Trigonal Gd2Rh12Sb7 from first principles

The starting structure is that of Y2Rh12P7 (P-3), with Y replaced by Gd, and P replaced by Sb.

Method
VASP relaxed the atoms and the lattice in PBE+U, with PBE PAW potentials (Rh_pv, Sb, Gd), a 520 eV cutoff, Gaussian smearing of 0.1 eV, U = 6 eV on Gd f and 3×3×7 k-points along the computed cell's own vectors. The spins are collinear and spin–orbit coupling is left out, so no moment has an orbital part. An atom's moment is the part within a sphere round it, so the atoms' moments needn't add up to the cell's. In a test, a search of spin orders like the one below ended with antiparallel spins for three in four known antiferromagnets, and with parallel ones for seven in eight ferromagnets.

Computing times, on virtual CPUs of a shared server
Method | k-points | Work | Runs | Total CPU time
PBE+U (VASP) | 3×3×7 | 1 cell of 21 atoms, relaxed | 3 | 5 h
A total includes any relaxation, mostly from another method's geometry, and further runs for band edges, spin states, other properties or references, whose cells and meshes can differ.

The PBE+U formation energy is against the pure elements, each relaxed by the same method, and has no fitted corrections. In a test on known compounds, such values lay typically 0.05 eV per atom from measured enthalpies, and over 0.18 in one case of ten. It doesn't show whether the crystal is stable against other compounds.

Structure
The crystal is trigonal, P-3 (No. 147), with a = 10.520 Å, c = 4.082 Å. These and the sites are of the conventional cell, and the computed one has 21 atoms.

Element | Site | Position | Spin moment in PBE+U (μB)
Rh | 6g | 0.4431, 0.0638, 0.2507 | −0.01
Rh | 6g | 0.1456, 0.2641, 0.2564 | 0.02
Sb | 1a | 0, 0, 0 | 0.00
Sb | 6g | 0.4045, 0.2904, 0.2466 | 0.00
Gd | 2d | 1/3, 2/3, 0.2552 | 6.91

Results
Net spin moment of the 21-atom cell: PBE+U gives 14.44 μB
Formation energy: PBE+U gives −0.545 eV/atom
Volume: PBE+U gives 18.63 Å³ per atom

In PBE+U the state given has parallel spins, and no gap or one of under 0.1 eV. Its spins started with sizes of 7 μB on Gd. The crystal was first relaxed from a start with parallel spins, and one other pattern of signs was then tried at that geometry. The first state is the one given. The other had antiparallel spins that cancel, and lay within 1 meV per atom of Gd of it, above or below. So small a difference leaves the true order open. The relaxation kept the symmetry of the atoms and their starting spins. Any distortions of under 0.02 Å were then averaged out.